Relaxed structures: NbAuAl

The crystal structure of NbAuAl was changed from P63/mmc to I4mm or P-6m2. The composition was held, and the atoms and the lattice relaxed within each structure's symmetry.

NbAuAl (P63/mmc), relaxed in WC (Quantum ESPRESSO):
{"group": "P6_3/mmc", "cell": {"a": 4.425, "c": 5.837}, "sites": [["Al", "2d", "1/3", "2/3", 0.75], ["Au", "2c", "1/3", "2/3", 0.25], ["Nb", "2a", 0, 0, 0]]}

NbAuAl (P63/mmc), relaxed in OFR2 (VASP):
{"group": "P6_3/mmc", "cell": {"a": 4.421, "c": 5.823}, "sites": [["Al", "2d", "1/3", "2/3", 0.75], ["Au", "2c", "1/3", "2/3", 0.25], ["Nb", "2a", 0, 0, 0]]}

NbAuAl (P63/mmc), relaxed in MS2 (GPAW):
{"group": "P6_3/mmc", "cell": {"a": 4.433, "c": 5.831}, "sites": [["Al", "2d", "1/3", "2/3", 0.75], ["Au", "2c", "1/3", "2/3", 0.25], ["Nb", "2a", 0, 0, 0]]}

NbAuAl (P63/mmc), relaxed in LDA (SIESTA):
{"group": "P6_3/mmc", "cell": {"a": 4.401, "c": 5.764}, "sites": [["Al", "2d", "1/3", "2/3", 0.75], ["Au", "2c", "1/3", "2/3", 0.25], ["Nb", "2a", 0, 0, 0]]}

NbAuAl (I4mm), relaxed in WC (Quantum ESPRESSO):
{"group": "I4mm", "cell": {"a": 2.975, "c": 11.095}, "sites": [["Al", "2a", 0, 0, 0.3337], ["Au", "2a", 0, 0, 0.6831], ["Nb", "2a", 0, 0, 0.0013]]}

NbAuAl (I4mm), relaxed in OFR2 (VASP):
{"group": "I4mm", "cell": {"a": 2.975, "c": 11.059}, "sites": [["Al", "2a", 0, 0, 0.3331], ["Au", "2a", 0, 0, 0.6837], ["Nb", "2a", 0, 0, 0.0013]]}

NbAuAl (I4mm), relaxed in MS2 (GPAW):
{"group": "I4mm", "cell": {"a": 2.984, "c": 11.07}, "sites": [["Al", "2a", 0, 0, 0.333], ["Au", "2a", 0, 0, 0.6834], ["Nb", "2a", 0, 0, 0.0017]]}

NbAuAl (I4mm), relaxed in LDA (SIESTA):
{"group": "I4mm", "cell": {"a": 2.959, "c": 10.95}, "sites": [["Al", "2a", 0, 0, 0.3338], ["Au", "2a", 0, 0, 0.6831], ["Nb", "2a", 0, 0, 0.0012]]}

NbAuAl (P-6m2), relaxed in WC (Quantum ESPRESSO):
{"group": "P-6m2", "cell": {"a": 4.377, "c": 3.008}, "sites": [["Al", "1f", "2/3", "1/3", 0.5], ["Au", "1d", "1/3", "2/3", 0.5], ["Nb", "1a", 0, 0, 0]]}
